Relaxed structures: TiV2NbO8

In TiV2NbO8, every V atom was replaced by Mn, Ru or Ta. Each began in the structure of TiV2NbO8, and the atoms and the lattice relaxed within its symmetry.

TiMn2NbO8 (Cmmm), spin-polarized, not the ground state, unstable to distortion according to a learned potential, relaxed in PBEsol:
{"group": "Cmmm", "cell": {"a": 6.43, "b": 6.469, "c": 5.834}, "sites": [["Mn", "4l", 0, 0.5, 0.2453], ["Nb", "2d", 0, 0, 0.5], ["O", "4g", 0.1911, 0.5, 0], ["O", "4h", 0.189, 0.5, 0.5], ["O", "8n", 0, 0.2022, 0.2472], ["Ti", "2a", 0, 0, 0]]}

TiRu2NbO8 (Cmmm), spin-polarized, relaxed in PBEsol (doubtful):
{"group": "Cmmm", "cell": {"a": 6.562, "b": 6.588, "c": 5.96}, "sites": [["Nb", "2d", 0, 0, 0.5], ["O", "4i", 0, 0.2937, 0], ["O", "4j", 0, 0.3087, 0.5], ["O", "8o", 0.1959, 0, 0.2488], ["Ru", "4l", 0, 0.5, 0.2385], ["Ti", "2a", 0, 0, 0]]}

TiTa2NbO8 (Cmmm), relaxed in r2SCAN:
{"group": "Cmmm", "cell": {"a": 6.803, "b": 6.856, "c": 5.912}, "sites": [["Nb", "2d", 0, 0, 0.5], ["O", "4i", 0, 0.293, 0], ["O", "4j", 0, 0.2965, 0.5], ["O", "8o", 0.2072, 0, 0.2504], ["Ta", "4l", 0, 0.5, 0.2441], ["Ti", "2a", 0, 0, 0]]}

TiTa2NbO8 (Cmmm), relaxed in PBEsol:
{"group": "Cmmm", "cell": {"a": 6.783, "b": 6.849, "c": 5.887}, "sites": [["Nb", "2d", 0, 0, 0.5], ["O", "4i", 0, 0.2937, 0], ["O", "4j", 0, 0.2965, 0.5], ["O", "8o", 0.2053, 0, 0.2493], ["Ta", "4l", 0, 0.5, 0.2453], ["Ti", "2a", 0, 0, 0]]}

TiMn2NbO8 (Cmmm), held on the lattice of TiV2NbO8, spin-polarized, relaxed in r2SCAN:
{"group": "Cmmm", "cell": {"a": 6.522, "b": 6.547, "c": 5.919}, "sites": [["Mn", "4l", 0, 0.5, 0.2454], ["Nb", "2d", 0, 0, 0.5], ["O", "4g", 0.1909, 0.5, 0], ["O", "4h", 0.19, 0.5, 0.5], ["O", "8n", 0, 0.1962, 0.2474], ["Ti", "2a", 0, 0, 0]]}

TiMn2NbO8 (Cmmm), held on the lattice of TiV2NbO8, spin-polarized, relaxed in PBEsol:
{"group": "Cmmm", "cell": {"a": 6.511, "b": 6.532, "c": 5.863}, "sites": [["Mn", "4l", 0, 0.5, 0.2454], ["Nb", "2d", 0, 0, 0.5], ["O", "4g", 0.1903, 0.5, 0], ["O", "4h", 0.1893, 0.5, 0.5], ["O", "8n", 0, 0.2002, 0.2474], ["Ti", "2a", 0, 0, 0]]}
